Crystal record: KRb3Ag4Se4 (I4mm)

KRb3Ag4Se4 was derived from KAgSe (P4/nmm) by replacing 75% of the K by Rb in an ordered pattern.

The geometry is from HSE06 (our DFT code, 420 eV cutoff) under symmetry constraints. Single-point runs followed with HLE17 (VASP). Values from r2SCAN (our DFT code) and the machine-learned potential PET-MAD-S 1.6 follow a separate relaxation.

Computing times, on virtual CPUs of a shared Intel Xeon server
Method | k-points | One run
HSE06 (our DFT code) | 3×3×3 | 3.1 min on 2 CPUs
r2SCAN (our DFT code) | 5×5×5 | 3.6 min on 2 CPUs
HLE17 (VASP) | 5×5×5 | not given
PET-MAD-S 1.6 | n/a | under 1 s on 1 CPU
One run is the wall time to compute the 12-atom cell from scratch, at fixed geometry with those k-points, plus any analysis of its bands, orbitals and charges, which differs between methods. Semilocal runs correct the energies, forces and stresses of HSE06 (our DFT code) for a coarse k-mesh, and a single run's time leaves them out.

HLE17 is the meta-GGA TPSS with its exchange raised by a quarter and its correlation halved, for band gaps. The HSE06 k-mesh is coarse, which can put its gap about 0.05 eV off.

data_KRb3Ag4Se4
_symmetry_space_group_name_H-M 'I4mm'
_symmetry_Int_Tables_number 107
_cell_length_a 6.543
_cell_length_b 6.543
_cell_length_c 15.793
_cell_angle_alpha 90
_cell_angle_beta 90
_cell_angle_gamma 90
loop_
_atom_site_label
_atom_site_fract_x
_atom_site_fract_y
_atom_site_fract_z
K1 0 0 0.909
Rb1 0 0 0.4237
Rb2 0 0.5 0.0798
Se1 0 0 0.1461
Se2 0 0 0.6537
Se3 0 0.5 0.3528
Ag1 0.2452 0.2452 0.2506

At 0 K, HSE06 finds no imaginary vibration at the zone centre.

Property | Method and value
Band gap (eV) | HSE06 gives 1.36, r2SCAN gives 0.95, HLE17 gives 1.57
Formation energy (eV/atom) | HSE06 gives −0.756, r2SCAN gives −0.784, PET-MAD-S 1.6 gives −0.794
Volume per atom (Å³) | HSE06 gives 28.17, r2SCAN gives 27.79, PET-MAD-S 1.6 gives 27.82
Bulk modulus (GPa) | PET-MAD-S 1.6 gives 28
Harmonic-mean electron mass (m_e) | r2SCAN gives 0.187
Harmonic-mean hole mass (m_e) | r2SCAN gives 0.87
Shear modulus (GPa) | PET-MAD-S 1.6 gives 13

In HSE06 the gap is nearly direct in this ordered cell. PBEsol in our DFT code disagrees on the band gap, giving 0.39 eV.